Relaxed structures: Pt2Sn3

The amount of Ge in Pt2Sn3 was varied, by putting it in place of one Pt atom in cells of 40 and 10 atoms. In each cell the atoms and the lattice relaxed.

Pt2Sn3 (P63/mmc), relaxed in vdW-DF3-opt2 (Quantum ESPRESSO):
{"group": "P6_3/mmc", "cell": {"a": 4.386, "c": 13.131}, "sites": [["Pt", "4f", "1/3", "2/3", 0.1435], ["Sn", "2b", 0, 0, 0.25], ["Sn", "4f", "1/3", "2/3", 0.5716]]}

Pt2Sn3 (P63/mmc), relaxed in LDA (VASP):
{"group": "P6_3/mmc", "cell": {"a": 4.328, "c": 12.937}, "sites": [["Pt", "4f", "1/3", "2/3", 0.1434], ["Sn", "2b", 0, 0, 0.25], ["Sn", "4f", "1/3", "2/3", 0.5717]]}

Pt2Sn3 (P63/mmc), relaxed in r2SCAN+SOC (our DFT code):
{"group": "P6_3/mmc", "cell": {"a": 4.365, "c": 13.041}, "sites": [["Pt", "4f", "1/3", "2/3", 0.143], ["Sn", "2b", 0, 0, 0.25], ["Sn", "4f", "1/3", "2/3", 0.5713]]}

Ge substituting for Pt in Pt2Sn3 (P63/mmc), 6.25% Ge, relaxed in r2SCAN (our DFT code):
{"group": "P3m1", "cell": {"a": 8.807, "c": 13.01}, "sites": [["Ge", "1a", 0, 0, 0.142], ["Pt", "1a", 0, 0, 0.3367], ["Pt", "1c", "2/3", "1/3", 0.6436], ["Pt", "1c", "2/3", "1/3", 0.8584], ["Pt", "3d", 0.1646, 0.3291, 0.6418], ["Pt", "3d", 0.1683, 0.3366, 0.8571], ["Pt", "3d", 0.5002, 0.0004, 0.3621], ["Pt", "3d", 0.5009, 0.0017, 0.144], ["Sn", "1a", 0, 0, 0.5683], ["Sn", "1a", 0, 0, 0.9126], ["Sn", "1b", "1/3", "2/3", 0.2547], ["Sn", "1b", "1/3", "2/3", 0.7482], ["Sn", "1c", "2/3", "1/3", 0.0703], ["Sn", "1c", "2/3", "1/3", 0.4347], ["Sn", "3d", 0.0034, 0.5017, 0.5735], ["Sn", "3d", 0.1642, 0.3284, 0.4266], ["Sn", "3d", 0.1701, 0.3401, 0.0708], ["Sn", "3d", 0.3361, 0.168, 0.7477], ["Sn", "3d", 0.3559, 0.1779, 0.2588], ["Sn", "3d", 0.5007, 0.0014, 0.9278]]}

Ge substituting for Pt in Pt2Sn3 (P63/mmc), 6.25% Ge, relaxed in PBEsol (our DFT code):
{"group": "P3m1", "cell": {"a": 8.776, "c": 12.946}, "sites": [["Ge", "1a", 0, 0, 0.1427], ["Pt", "1a", 0, 0, 0.3376], ["Pt", "1c", "2/3", "1/3", 0.6441], ["Pt", "1c", "2/3", "1/3", 0.8577], ["Pt", "3d", 0.1645, 0.329, 0.6424], ["Pt", "3d", 0.1683, 0.3367, 0.8565], ["Pt", "3d", 0.5001, 0.0002, 0.3613], ["Pt", "3d", 0.5007, 0.0015, 0.1446], ["Sn", "1a", 0, 0, 0.5687], ["Sn", "1a", 0, 0, 0.9136], ["Sn", "1b", "1/3", "2/3", 0.2544], ["Sn", "1b", "1/3", "2/3", 0.7484], ["Sn", "1c", "2/3", "1/3", 0.0706], ["Sn", "1c", "2/3", "1/3", 0.4342], ["Sn", "3d", 0.0032, 0.5016, 0.5736], ["Sn", "3d", 0.1643, 0.3285, 0.4266], ["Sn", "3d", 0.1701, 0.3403, 0.0709], ["Sn", "3d", 0.3357, 0.1679, 0.7479], ["Sn", "3d", 0.3547, 0.1774, 0.2579], ["Sn", "3d", 0.5007, 0.0014, 0.9276]]}

Ge substituting for Pt in Pt2Sn3 (P63/mmc), 6.25% Ge, relaxed in r2SCAN+SOC (our DFT code):
{"group": "P3m1", "cell": {"a": 8.799, "c": 12.989}, "sites": [["Ge", "1a", 0, 0, 0.1421], ["Pt", "1a", 0, 0, 0.3368], ["Pt", "1c", "2/3", "1/3", 0.6437], ["Pt", "1c", "2/3", "1/3", 0.8582], ["Pt", "3d", 0.1647, 0.3294, 0.642], ["Pt", "3d", 0.1682, 0.3364, 0.857], ["Pt", "3d", 0.5002, 0.0004, 0.362], ["Pt", "3d", 0.5008, 0.0016, 0.1441], ["Sn", "1a", 0, 0, 0.5683], ["Sn", "1a", 0, 0, 0.9125], ["Sn", "1b", "1/3", "2/3", 0.2545], ["Sn", "1b", "1/3", "2/3", 0.7482], ["Sn", "1c", "2/3", "1/3", 0.0703], ["Sn", "1c", "2/3", "1/3", 0.4348], ["Sn", "3d", 0.0034, 0.5017, 0.5733], ["Sn", "3d", 0.1642, 0.3284, 0.4267], ["Sn", "3d", 0.1701, 0.3403, 0.0708], ["Sn", "3d", 0.3361, 0.168, 0.7476], ["Sn", "3d", 0.3556, 0.1778, 0.2589], ["Sn", "3d", 0.5007, 0.0014, 0.9278]]}

Ge substituting for Pt in Pt2Sn3 (P63/mmc), 6.25% Ge, relaxed in HSE06 (our DFT code):
{"group": "P3m1", "cell": {"a": 8.781, "c": 12.971}, "sites": [["Ge", "1a", 0, 0, 0.1415], ["Pt", "1a", 0, 0, 0.3357], ["Pt", "1c", "2/3", "1/3", 0.6437], ["Pt", "1c", "2/3", "1/3", 0.8583], ["Pt", "3d", 0.1645, 0.3289, 0.6421], ["Pt", "3d", 0.1684, 0.3367, 0.8572], ["Pt", "3d", 0.5001, 0.0003, 0.3622], ["Pt", "3d", 0.5008, 0.0016, 0.1443], ["Sn", "1a", 0, 0, 0.568], ["Sn", "1a", 0, 0, 0.9113], ["Sn", "1b", "1/3", "2/3", 0.2547], ["Sn", "1b", "1/3", "2/3", 0.7479], ["Sn", "1c", "2/3", "1/3", 0.0701], ["Sn", "1c", "2/3", "1/3", 0.435], ["Sn", "3d", 0.0036, 0.5018, 0.5734], ["Sn", "3d", 0.164, 0.3281, 0.4268], ["Sn", "3d", 0.1701, 0.3402, 0.0707], ["Sn", "3d", 0.3365, 0.1683, 0.7476], ["Sn", "3d", 0.3564, 0.1782, 0.259], ["Sn", "3d", 0.5007, 0.0015, 0.9281]]}

Ge substituting for Pt in Pt2Sn3 (P63/mmc), 6.25% Ge, relaxed in HSE12s (our DFT code):
{"group": "P3m1", "cell": {"a": 8.765, "c": 12.95}, "sites": [["Ge", "1a", 0, 0, 0.1418], ["Pt", "1a", 0, 0, 0.3358], ["Pt", "1c", "2/3", "1/3", 0.6435], ["Pt", "1c", "2/3", "1/3", 0.8583], ["Pt", "3d", 0.1645, 0.3291, 0.642], ["Pt", "3d", 0.1683, 0.3366, 0.8573], ["Pt", "3d", 0.5002, 0.0004, 0.3623], ["Pt", "3d", 0.5007, 0.0015, 0.1442], ["Sn", "1a", 0, 0, 0.568], ["Sn", "1a", 0, 0, 0.9111], ["Sn", "1b", "1/3", "2/3", 0.2545], ["Sn", "1b", "1/3", "2/3", 0.7479], ["Sn", "1c", "2/3", "1/3", 0.07], ["Sn", "1c", "2/3", "1/3", 0.4351], ["Sn", "3d", 0.0036, 0.5018, 0.5733], ["Sn", "3d", 0.164, 0.3281, 0.427], ["Sn", "3d", 0.1701, 0.3401, 0.0705], ["Sn", "3d", 0.3366, 0.1683, 0.7476], ["Sn", "3d", 0.3565, 0.1782, 0.259], ["Sn", "3d", 0.5007, 0.0015, 0.9281]]}

Ge substituting for Pt in Pt2Sn3 (P63/mmc), 25% Ge, relaxed in r2SCAN (our DFT code):
10
Lattice="4.5134 0 0 -2.2567 3.9087 0 0 0 12.8857" pbc="T T T"
Sn 2.257 1.303 0.873
Ge 0 2.606 1.944
Sn 0 0 3.571
Pt 0 2.606 4.619
Sn 2.257 1.303 5.52
Sn 0 2.606 7.396
Pt 2.257 1.303 8.239
Sn 0 0 9.536
Pt 2.257 1.303 11.029
Sn 0 2.606 11.701

Ge substituting for Pt in Pt2Sn3 (P63/mmc), 25% Ge, relaxed in PBEsol (our DFT code):
10
Lattice="4.5019 0 0 -2.2509 3.8987 0 0 0 12.7571" pbc="T T T"
Sn 2.251 1.3 0.881
Ge 0 2.599 1.925
Sn 0 0 3.5
Pt 0 2.599 4.555
Sn 2.251 1.3 5.456
Sn 0 2.599 7.327
Pt 2.251 1.3 8.17
Sn 0 0 9.45
Pt 2.251 1.3 10.921
Sn 0 2.599 11.601

Ge substituting for Pt in Pt2Sn3 (P63/mmc), 25% Ge, relaxed in vdW-DF3-opt2 (Quantum ESPRESSO):
10
Lattice="4.536 0 0 -2.268 3.9283 0 0 0 12.8997" pbc="T T T"
Sn 2.268 1.309 0.885
Ge 0 2.619 1.947
Sn 0 0 3.545
Pt 0 2.619 4.618
Sn 2.268 1.309 5.522
Sn 0 2.619 7.41
Pt 2.268 1.309 8.258
Sn 0 0 9.553
Pt 2.268 1.309 11.036
Sn 0 2.619 11.725

Ge substituting for Pt in Pt2Sn3 (P63/mmc), 25% Ge, relaxed in LDA (VASP):
10
Lattice="4.4737 0 0 -2.2368 3.8743 0 0 0 12.7009" pbc="T T T"
Sn 2.237 1.291 0.872
Ge 0 2.583 1.915
Sn 0 0 3.489
Pt 0 2.583 4.54
Sn 2.237 1.291 5.434
Sn 0 2.583 7.297
Pt 2.237 1.291 8.132
Sn 0 0 9.407
Pt 2.237 1.291 10.871
Sn 0 2.583 11.546

Ge substituting for Pt in Pt2Sn3 (P63/mmc), 25% Ge, relaxed in r2SCAN+SOC (our DFT code):
10
Lattice="4.508 0 0 -2.254 3.9041 0 0 0 12.8848" pbc="T T T"
Sn 2.254 1.301 0.871
Ge 0 2.603 1.943
Sn 0 0 3.574
Pt 0 2.603 4.62
Sn 2.254 1.301 5.522
Sn 0 2.603 7.395
Pt 2.254 1.301 8.241
Sn 0 0 9.536
Pt 2.254 1.301 11.023
Sn 0 2.603 11.699

Ge substituting for Pt in Pt2Sn3 (P63/mmc), 25% Ge, relaxed in HSE06 (our DFT code):
10
Lattice="4.5091 0 0 -2.2545 3.905 0 0 0 12.8183" pbc="T T T"
Sn 2.255 1.302 0.881
Ge 0 2.603 1.94
Sn 0 0 3.543
Pt 0 2.603 4.588
Sn 2.255 1.302 5.49
Sn 0 2.603 7.354
Pt 2.255 1.302 8.201
Sn 0 0 9.478
Pt 2.255 1.302 10.985
Sn 0 2.603 11.631

Ge substituting for Pt in Pt2Sn3 (P63/mmc), 25% Ge, relaxed in HSE12s (our DFT code):
10
Lattice="4.5012 0 0 -2.2506 3.8982 0 0 0 12.8083" pbc="T T T"
Sn 2.251 1.299 0.876
Ge 0 2.599 1.938
Sn 0 0 3.545
Pt 0 2.599 4.586
Sn 2.251 1.299 5.488
Sn 0 2.599 7.349
Pt 2.251 1.299 8.192
Sn 0 0 9.472
Pt 2.251 1.299 10.976
Sn 0 2.599 11.62
